Relaxed structures: K2LiScBr6

Biaxial strain was applied to K2LiScBr6 in the (001) plane. Positive strain is tensile. The atoms and the rest of the lattice relaxed, so that the only stress is the imposed one.

K2LiScBr6 (I4/m), unstable to distortion according to a learned potential, relaxed in HSE06 (VASP):
{"group": "I4/m", "cell": {"a": 7.4, "c": 11.019}, "sites": [["Br", "4e", 0, 0, 0.2589], ["Br", "8h", 0.1892, 0.6961, 0.5], ["K", "4d", 0, 0.5, 0.25], ["Li", "2a", 0, 0, 0], ["Sc", "2b", 0, 0, 0.5]]}

K2LiScBr6 (I4/m), unstable to distortion according to a learned potential, relaxed in PBEsol (Quantum ESPRESSO):
{"group": "I4/m", "cell": {"a": 7.26, "c": 10.823}, "sites": [["Br", "4e", 0, 0, 0.2564], ["Br", "8h", 0.1885, 0.692, 0.5], ["K", "4d", 0, 0.5, 0.25], ["Li", "2a", 0, 0, 0], ["Sc", "2b", 0, 0, 0.5]]}

K2LiScBr6 (I4/m), unstable to distortion according to a learned potential, relaxed in WC (GPAW):
{"group": "I4/m", "cell": {"a": 7.294, "c": 10.835}, "sites": [["Br", "4e", 0, 0, 0.2565], ["Br", "8h", 0.1883, 0.6932, 0.5], ["K", "4d", 0, 0.5, 0.25], ["Li", "2a", 0, 0, 0], ["Sc", "2b", 0, 0, 0.5]]}

K2LiScBr6 (I4/m), -0.75% biaxial strain in the (001) plane, relaxed in HSE06 (VASP):
{"group": "I4/m", "cell": {"a": 7.345, "c": 11.108}, "sites": [["Br", "4e", 0, 0, 0.2605], ["Br", "8h", 0.1886, 0.6934, 0.5], ["K", "4d", 0, 0.5, 0.25], ["Li", "2a", 0, 0, 0], ["Sc", "2b", 0, 0, 0.5]]}

K2LiScBr6 (I4/m), -0.75% biaxial strain in the (001) plane, relaxed in PBEsol (Quantum ESPRESSO):
{"group": "I4/m", "cell": {"a": 7.205, "c": 10.897}, "sites": [["Br", "4e", 0, 0, 0.2576], ["Br", "8h", 0.1877, 0.6894, 0.5], ["K", "4d", 0, 0.5, 0.25], ["Li", "2a", 0, 0, 0], ["Sc", "2b", 0, 0, 0.5]]}

K2LiScBr6 (I4/m), -0.75% biaxial strain in the (001) plane, relaxed in r2SCAN (VASP):
{"group": "I4/m", "cell": {"a": 7.29, "c": 11.043}, "sites": [["Br", "4e", 0, 0, 0.2584], ["Br", "8h", 0.1886, 0.6908, 0.5], ["K", "4d", 0, 0.5, 0.25], ["Li", "2a", 0, 0, 0], ["Sc", "2b", 0, 0, 0.5]]}

K2LiScBr6 (I4/m), +0.75% biaxial strain in the (001) plane, relaxed in HSE06 (VASP):
{"group": "I4/m", "cell": {"a": 7.456, "c": 10.932}, "sites": [["Br", "4e", 0, 0, 0.2573], ["Br", "8h", 0.1897, 0.6989, 0.5], ["K", "4d", 0, 0.5, 0.25], ["Li", "2a", 0, 0, 0], ["Sc", "2b", 0, 0, 0.5]]}

K2LiScBr6 (I4/m), +0.75% biaxial strain in the (001) plane, relaxed in PBEsol (Quantum ESPRESSO):
{"group": "I4/m", "cell": {"a": 7.314, "c": 10.749}, "sites": [["Br", "4e", 0, 0, 0.2552], ["Br", "8h", 0.1892, 0.6947, 0.5], ["K", "4d", 0, 0.5, 0.25], ["Li", "2a", 0, 0, 0], ["Sc", "2b", 0, 0, 0.5]]}

K2LiScBr6 (I4/m), +0.75% biaxial strain in the (001) plane, relaxed in r2SCAN (VASP):
{"group": "I4/m", "cell": {"a": 7.401, "c": 10.889}, "sites": [["Br", "4e", 0, 0, 0.2559], ["Br", "8h", 0.1898, 0.696, 0.5], ["K", "4d", 0, 0.5, 0.25], ["Li", "2a", 0, 0, 0], ["Sc", "2b", 0, 0, 0.5]]}

K2LiScBr6 (I4/m), +1.5% biaxial strain in the (001) plane, relaxed in HSE06 (VASP):
{"group": "I4/m", "cell": {"a": 7.511, "c": 10.848}, "sites": [["Br", "4e", 0, 0, 0.2557], ["Br", "8h", 0.1899, 0.7015, 0.5], ["K", "4d", 0, 0.5, 0.25], ["Li", "2a", 0, 0, 0], ["Sc", "2b", 0, 0, 0.5]]}

K2LiScBr6 (I4/m), +1.5% biaxial strain in the (001) plane, relaxed in PBEsol (Quantum ESPRESSO):
{"group": "I4/m", "cell": {"a": 7.369, "c": 10.678}, "sites": [["Br", "4e", 0, 0, 0.254], ["Br", "8h", 0.1899, 0.6974, 0.5], ["K", "4d", 0, 0.5, 0.25], ["Li", "2a", 0, 0, 0], ["Sc", "2b", 0, 0, 0.5]]}

K2LiScBr6 (I4/m), +1.5% biaxial strain in the (001) plane, relaxed in r2SCAN (VASP):
{"group": "I4/m", "cell": {"a": 7.456, "c": 10.815}, "sites": [["Br", "4e", 0, 0, 0.2546], ["Br", "8h", 0.1903, 0.6986, 0.5], ["K", "4d", 0, 0.5, 0.25], ["Li", "2a", 0, 0, 0], ["Sc", "2b", 0, 0, 0.5]]}

K2LiScBr6 (I4/m), +1.5% biaxial strain in the (001) plane, relaxed in WC (GPAW):
{"group": "I4/m", "cell": {"a": 7.403, "c": 10.698}, "sites": [["Br", "4e", 0, 0, 0.2542], ["Br", "8h", 0.1901, 0.6988, 0.5], ["K", "4d", 0, 0.5, 0.25], ["Li", "2a", 0, 0, 0], ["Sc", "2b", 0, 0, 0.5]]}

K2LiScBr6 (I4/m), +1.5% biaxial strain in the (001) plane, other dimensions held, relaxed in HSE06 (VASP):
{"group": "I4/m", "cell": {"a": 7.511, "c": 11.021}, "sites": [["Br", "4e", 0, 0, 0.2586], ["Br", "8h", 0.189, 0.7004, 0.5], ["K", "4d", 0, 0.5, 0.25], ["Li", "2a", 0, 0, 0], ["Sc", "2b", 0, 0, 0.5]]}

K2LiScBr6 (I4/m), +1.5% biaxial strain in the (001) plane, other dimensions held, relaxed in PBEsol (Quantum ESPRESSO):
{"group": "I4/m", "cell": {"a": 7.369, "c": 10.823}, "sites": [["Br", "4e", 0, 0, 0.2562], ["Br", "8h", 0.189, 0.6964, 0.5], ["K", "4d", 0, 0.5, 0.25], ["Li", "2a", 0, 0, 0], ["Sc", "2b", 0, 0, 0.5]]}

K2LiScBr6 (I4/m), +1.5% biaxial strain in the (001) plane, other dimensions held, relaxed in r2SCAN (VASP):
{"group": "I4/m", "cell": {"a": 7.456, "c": 10.964}, "sites": [["Br", "4e", 0, 0, 0.2569], ["Br", "8h", 0.1894, 0.6976, 0.5], ["K", "4d", 0, 0.5, 0.25], ["Li", "2a", 0, 0, 0], ["Sc", "2b", 0, 0, 0.5]]}
